Relaxed structures: Cd3Zn2Se2Te3

Films of Cd3Zn2Se2Te3 with (100) faces were cut to different thicknesses. Each has the bulk's composition, and bare surfaces. Indices refer to the conventional cell of the ordered crystal (Imm2). The in-plane lattice was held at the bulk's, and all atoms relaxed.

Cd3Zn2Se2Te3 (Imm2), relaxed in HSE06:
{"group": "Imm2", "cell": {"a": 4.388, "b": 4.406, "c": 31.125}, "sites": [["Cd", "2b", 0, 0.5, 0.1847], ["Cd", "2b", 0, 0.5, 0.4091], ["Cd", "2b", 0, 0.5, 0.7968], ["Se", "2a", 0, 0, 0.136], ["Se", "2a", 0, 0, 0.5549], ["Te", "2a", 0, 0, 0.3532], ["Te", "2a", 0, 0, 0.741], ["Te", "2a", 0, 0, 0.9655], ["Zn", "2b", 0, 0.5, 0.0134], ["Zn", "2b", 0, 0.5, 0.5954]]}

Cd3Zn2Se2Te3 (Imm2), relaxed in r2SCAN+rVV10:
{"group": "Imm2", "cell": {"a": 4.351, "b": 4.372, "c": 30.847}, "sites": [["Cd", "2b", 0, 0.5, 0.1838], ["Cd", "2b", 0, 0.5, 0.4097], ["Cd", "2b", 0, 0.5, 0.7967], ["Se", "2a", 0, 0, 0.135], ["Se", "2a", 0, 0, 0.5552], ["Te", "2a", 0, 0, 0.3535], ["Te", "2a", 0, 0, 0.7404], ["Te", "2a", 0, 0, 0.9666], ["Zn", "2b", 0, 0.5, 0.0142], ["Zn", "2b", 0, 0.5, 0.595]]}

The (100) surface of Cd3Zn2Se2Te3 (Imm2), 4.3 Å film, relaxed in HSE06:
20
Lattice="31.1243 0 0 0 4.4061 0 0 0 15.1704" pbc="T T F"
Te 26.705 0 6.037
Te 7.937 0 6.09
Te 14.44 0 6.192
Se 20.257 0 6.475
Se 1.834 0 6.592
Zn 15.521 2.203 7.118
Cd 27.943 2.203 7.155
Zn 2.756 2.203 7.32
Cd 9.121 2.203 7.27
Cd 21.324 2.203 7.394
Cd 5.762 0 7.777
Zn 18.319 0 7.85
Cd 24.683 0 7.9
Cd 12.381 0 8.016
Zn 31.084 0 8.052
Se 17.396 2.203 8.579
Se 4.695 2.203 8.696
Te 30.002 2.203 8.979
Te 11.143 2.203 9.134
Te 23.5 2.203 9.081

The (100) surface of Cd3Zn2Se2Te3 (Imm2), 4.3 Å film, relaxed in PBEsol:
20
Lattice="30.7155 0 0 0 4.3596 0 0 0 15.1704" pbc="T T F"
Te 26.373 0 6.033
Te 7.834 0 6.098
Te 14.271 0 6.181
Se 19.969 0 6.463
Se 1.803 0 6.56
Zn 15.322 2.18 7.133
Cd 27.586 2.18 7.178
Zn 2.706 2.18 7.315
Cd 9.005 2.18 7.293
Cd 21.03 2.18 7.401
Cd 5.672 0 7.769
Zn 18.064 0 7.856
Cd 24.363 0 7.878
Cd 12.229 0 7.992
Zn 30.68 0 8.037
Se 17.16 2.18 8.61
Se 4.611 2.18 8.707
Te 29.629 2.18 8.989
Te 11.015 2.18 9.138
Te 23.192 2.18 9.072

The (100) surface of Cd3Zn2Se2Te3 (Imm2), 4.3 Å film, relaxed in r2SCAN:
20
Lattice="31.0387 0 0 0 4.3941 0 0 0 15.1704" pbc="T T F"
Te 26.643 0 6.03
Te 7.91 0 6.09
Te 14.43 0 6.193
Se 20.179 0 6.47
Se 1.834 0 6.585
Zn 15.489 2.197 7.129
Cd 27.874 2.197 7.171
Zn 2.739 2.197 7.32
Cd 9.09 2.197 7.289
Cd 21.245 2.197 7.405
Cd 5.726 0 7.766
Zn 18.259 0 7.85
Cd 24.61 0 7.881
Cd 12.354 0 8
Zn 31.009 0 8.041
Se 17.353 2.197 8.585
Se 4.66 2.197 8.7
Te 29.949 2.197 8.978
Te 11.124 2.197 9.14
Te 23.43 2.197 9.081

The (100) surface of Cd3Zn2Se2Te3 (Imm2), 4.3 Å film, relaxed in r2SCAN+rVV10:
20
Lattice="30.8475 0 0 0 4.3715 0 0 0 15.1704" pbc="T T F"
Te 26.477 0 6.015
Te 7.869 0 6.077
Te 14.333 0 6.181
Se 20.059 0 6.46
Se 1.82 0 6.579
Zn 15.388 2.186 7.129
Cd 27.697 2.186 7.174
Zn 2.723 2.186 7.325
Cd 9.038 2.186 7.294
Cd 21.121 2.186 7.41
Cd 5.698 0 7.76
Zn 18.147 0 7.845
Cd 24.462 0 7.876
Cd 12.274 0 7.997
Zn 30.812 0 8.041
Se 17.243 2.186 8.591
Se 4.636 2.186 8.71
Te 29.757 2.186 8.989
Te 23.293 2.186 9.093
Te 11.053 2.186 9.156

The (100) surface of Cd3Zn2Se2Te3 (Imm2), 6.5 Å film, relaxed in HSE06:
30
Lattice="31.1243 0 0 0 4.4061 0 0 0 17.3407" pbc="T T F"
Te 7.536 0 6.165
Te 14.429 0 6.24
Te 26.505 0 6.179
Se 1.793 0 6.527
Se 19.828 0 6.478
Cd 9.027 2.203 6.851
Cd 21.137 2.203 6.914
Cd 27.999 2.203 6.855
Zn 2.824 2.203 7.024
Zn 15.617 2.203 6.976
Zn 0.569 0 8.67
Cd 6.202 0 8.67
Cd 12.961 0 8.67
Zn 18.705 0 8.67
Cd 25.143 0 8.67
Se 4.616 2.203 8.67
Te 11.14 2.203 8.67
Se 17.359 2.203 8.67
Te 23.317 2.203 8.67
Te 30.119 2.203 8.67
Zn 2.824 2.203 10.317
Zn 15.617 2.203 10.365
Cd 21.137 2.203 10.427
Cd 9.027 2.203 10.49
Cd 27.999 2.203 10.485
Se 1.793 0 10.814
Se 19.828 0 10.863
Te 14.429 0 11.101
Te 7.536 0 11.176
Te 26.505 0 11.162

The (100) surface of Cd3Zn2Se2Te3 (Imm2), 6.5 Å film, relaxed in PBEsol:
30
Lattice="30.7155 0 0 0 4.3596 0 0 0 17.3407" pbc="T T F"
Te 7.425 0 6.173
Te 14.241 0 6.246
Te 26.152 0 6.187
Se 1.761 0 6.531
Se 19.54 0 6.484
Cd 8.895 2.18 6.909
Cd 27.624 2.18 6.914
Zn 15.397 2.18 7.019
Cd 20.839 2.18 6.972
Zn 2.775 2.18 7.068
Zn 0.589 0 8.67
Cd 6.146 0 8.67
Cd 12.825 0 8.67
Zn 18.467 0 8.67
Cd 24.842 0 8.67
Se 4.573 2.18 8.67
Te 11.021 2.18 8.67
Se 17.146 2.18 8.67
Te 23.033 2.18 8.67
Te 29.758 2.18 8.67
Zn 2.775 2.18 10.273
Zn 15.397 2.18 10.322
Cd 8.895 2.18 10.432
Cd 20.839 2.18 10.369
Cd 27.624 2.18 10.426
Se 1.761 0 10.81
Se 19.54 0 10.857
Te 14.241 0 11.095
Te 7.425 0 11.168
Te 26.152 0 11.154

The (100) surface of Cd3Zn2Se2Te3 (Imm2), 6.5 Å film, relaxed in r2SCAN:
30
Lattice="31.0387 0 0 0 4.3941 0 0 0 17.3407" pbc="T T F"
Te 7.504 0 6.16
Te 14.413 0 6.233
Te 26.436 0 6.174
Se 1.796 0 6.532
Se 19.739 0 6.484
Cd 8.99 2.197 6.882
Cd 21.048 2.197 6.946
Cd 27.925 2.197 6.885
Zn 2.809 2.197 7.046
Zn 15.574 2.197 6.993
Zn 0.592 0 8.67
Cd 6.19 0 8.67
Cd 12.96 0 8.67
Zn 18.64 0 8.67
Cd 25.09 0 8.67
Se 4.6 2.197 8.67
Te 11.128 2.197 8.67
Se 17.31 2.197 8.67
Te 23.253 2.197 8.67
Te 30.068 2.197 8.67
Zn 2.809 2.197 10.295
Zn 15.574 2.197 10.347
Cd 21.048 2.197 10.395
Cd 8.99 2.197 10.459
Cd 27.925 2.197 10.456
Se 1.796 0 10.808
Se 19.739 0 10.857
Te 14.413 0 11.108
Te 7.504 0 11.181
Te 26.436 0 11.167

The (100) surface of Cd3Zn2Se2Te3 (Imm2), 6.5 Å film, relaxed in r2SCAN+rVV10:
30
Lattice="30.8475 0 0 0 4.3715 0 0 0 17.3407" pbc="T T F"
Te 7.448 0 6.159
Te 14.318 0 6.228
Te 26.265 0 6.174
Se 1.785 0 6.528
Se 19.604 0 6.481
Cd 8.933 2.186 6.894
Cd 27.753 2.186 6.897
Zn 2.798 2.186 7.047
Zn 15.477 2.186 6.995
Cd 20.915 2.186 6.955
Zn 0.601 0 8.67
Cd 6.164 0 8.67
Cd 12.896 0 8.67
Zn 18.525 0 8.67
Cd 24.946 0 8.67
Se 4.579 2.186 8.67
Te 11.067 2.186 8.67
Se 17.203 2.186 8.67
Te 23.113 2.186 8.67
Te 29.891 2.186 8.67
Zn 2.798 2.186 10.294
Zn 15.477 2.186 10.346
Cd 8.933 2.186 10.447
Cd 20.915 2.186 10.386
Cd 27.753 2.186 10.444
Se 1.785 0 10.812
Se 19.604 0 10.86
Te 14.318 0 11.112
Te 7.448 0 11.182
Te 26.265 0 11.167

The (100) surface of Cd3Zn2Se2Te3 (Imm2), 8.7 Å film, relaxed in HSE06:
40
Lattice="31.1243 0 0 0 4.4061 0 0 0 19.5111" pbc="T T F"
Te 26.547 0 5.938
Te 7.52 0 6.128
Te 14.527 0 6.254
Se 1.833 0 6.543
Se 19.74 0 6.458
Cd 27.945 2.203 6.822
Cd 8.928 2.203 7.005
Cd 21.017 2.203 6.993
Zn 2.782 2.203 7.183
Zn 15.621 2.203 7.151
Cd 25.032 0 8.285
Zn 0.423 0 8.532
Cd 6.075 0 8.52
Cd 12.815 0 8.468
Zn 18.643 0 8.626
Te 23.276 2.203 8.607
Te 30.016 2.203 8.651
Se 4.547 2.203 8.839
Te 11.054 2.203 8.782
Se 17.339 2.203 8.852
Se 1.777 0 10.66
Se 20.11 0 10.672
Te 26.616 0 10.729
Te 7.714 0 10.905
Te 14.454 0 10.86
Zn 3.081 2.203 10.885
Zn 15.985 2.203 10.979
Cd 21.637 2.203 10.991
Cd 28.377 2.203 11.043
Cd 9.469 2.203 11.226
Zn 18.345 0 12.329
Zn 0.059 0 12.36
Cd 5.455 0 12.518
Cd 24.49 0 12.506
Cd 12.382 0 12.689
Se 17.395 2.203 12.968
Se 4.178 2.203 13.053
Te 30.09 2.203 13.257
Te 23.083 2.203 13.384
Te 10.985 2.203 13.573

The (100) surface of Cd3Zn2Se2Te3 (Imm2), 8.7 Å film, relaxed in PBEsol:
40
Lattice="30.7155 0 0 0 4.3596 0 0 0 19.5111" pbc="T T F"
Te 26.197 0 5.97
Te 7.399 0 6.137
Te 14.354 0 6.255
Se 19.468 0 6.472
Se 1.789 0 6.567
Cd 27.564 2.18 6.902
Cd 8.781 2.18 7.059
Cd 20.729 2.18 7.068
Zn 2.719 2.18 7.241
Zn 15.41 2.18 7.186
Cd 24.728 0 8.315
Cd 6 0 8.527
Cd 12.666 0 8.459
Zn 0.427 0 8.56
Zn 18.404 0 8.631
Te 22.987 2.18 8.641
Te 29.639 2.18 8.691
Te 10.922 2.18 8.782
Se 4.489 2.18 8.86
Se 17.126 2.18 8.859
Se 1.768 0 10.653
Se 19.847 0 10.651
Te 26.279 0 10.73
Te 14.281 0 10.82
Te 7.63 0 10.87
Zn 3.046 2.18 10.88
Zn 15.785 2.18 10.951
Cd 21.358 2.18 10.984
Cd 28.024 2.18 11.053
Cd 9.37 2.18 11.196
Zn 0.053 0 12.326
Zn 18.076 0 12.27
Cd 5.371 0 12.443
Cd 24.138 0 12.452
Cd 12.206 0 12.609
Se 17.147 2.18 12.945
Se 4.11 2.18 13.039
Te 29.711 2.18 13.256
Te 22.757 2.18 13.374
Te 10.84 2.18 13.541

The (100) surface of Cd3Zn2Se2Te3 (Imm2), 8.7 Å film, relaxed in r2SCAN:
40
Lattice="31.0387 0 0 0 4.3941 0 0 0 19.5111" pbc="T T F"
Te 26.474 0 5.939
Te 7.477 0 6.122
Te 14.525 0 6.244
Se 19.657 0 6.465
Se 1.835 0 6.559
Cd 27.859 2.197 6.858
Cd 8.876 2.197 7.036
Cd 20.929 2.197 7.037
Zn 2.763 2.197 7.213
Zn 15.588 2.197 7.161
Cd 24.98 0 8.297
Zn 0.436 0 8.541
Cd 6.051 0 8.522
Cd 12.81 0 8.458
Zn 18.581 0 8.627
Te 23.214 2.197 8.615
Te 29.956 2.197 8.657
Te 11.038 2.197 8.771
Se 4.522 2.197 8.856
Se 17.295 2.197 8.855
Se 1.775 0 10.656
Se 20.042 0 10.655
Te 26.558 0 10.74
Te 7.695 0 10.896
Te 14.437 0 10.854
Zn 3.062 2.197 10.884
Zn 15.955 2.197 10.97
Cd 21.57 2.197 10.989
Cd 28.33 2.197 11.053
Cd 9.461 2.197 11.214
Zn 0.069 0 12.35
Zn 18.283 0 12.298
Cd 5.41 0 12.474
Cd 24.395 0 12.475
Cd 12.34 0 12.653
Se 4.138 2.197 13.047
Se 17.355 2.197 12.952
Te 30.044 2.197 13.267
Te 22.996 2.197 13.389
Te 10.955 2.197 13.572

The (100) surface of Cd3Zn2Se2Te3 (Imm2), 8.7 Å film, relaxed in r2SCAN+rVV10:
40
Lattice="30.8475 0 0 0 4.3715 0 0 0 19.5111" pbc="T T F"
Te 26.303 0 5.928
Te 7.43 0 6.132
Te 14.434 0 6.251
Se 1.835 0 6.549
Se 19.515 0 6.463
Cd 27.678 2.186 6.871
Cd 8.816 2.186 7.075
Cd 20.786 2.186 7.056
Zn 2.757 2.186 7.218
Zn 15.49 2.186 7.18
Cd 24.831 0 8.286
Zn 0.44 0 8.527
Cd 6.019 0 8.529
Cd 12.742 0 8.47
Zn 18.461 0 8.628
Te 23.072 2.186 8.618
Te 29.776 2.186 8.654
Te 10.977 2.186 8.798
Se 4.5 2.186 8.87
Se 17.188 2.186 8.872
Se 1.764 0 10.639
Se 19.924 0 10.641
Te 26.401 0 10.713
Te 7.649 0 10.893
Te 14.353 0 10.857
Zn 3.037 2.186 10.883
Zn 15.864 2.186 10.984
Cd 21.443 2.186 10.983
Cd 28.166 2.186 11.041
Cd 9.407 2.186 11.225
Zn 0.066 0 12.331
Zn 18.18 0 12.293
Cd 24.24 0 12.436
Cd 5.363 0 12.455
Cd 12.254 0 12.64
Se 4.091 2.186 13.049
Se 17.259 2.186 12.962
Te 29.858 2.186 13.26
Te 22.854 2.186 13.379
Te 10.88 2.186 13.583
